Relaxed structures: HfTiS4

In HfTiS4, every Ti atom was replaced by V or Sn. Each began in the structure of HfTiS4, and the atoms and the lattice relaxed within its symmetry.

HfSnS4 (P-4m2), held on the lattice of HfTiS4, relaxed in PBEsol (VASP):
{"group": "P-4m2", "cell": {"a": 4.253, "c": 6.177}, "sites": [["Hf", "1a", 0, 0, 0], ["S", "2g", 0, 0.5, 0.1885], ["S", "2g", 0, 0.5, 0.7084], ["Sn", "1c", 0.5, 0.5, 0.5]]}
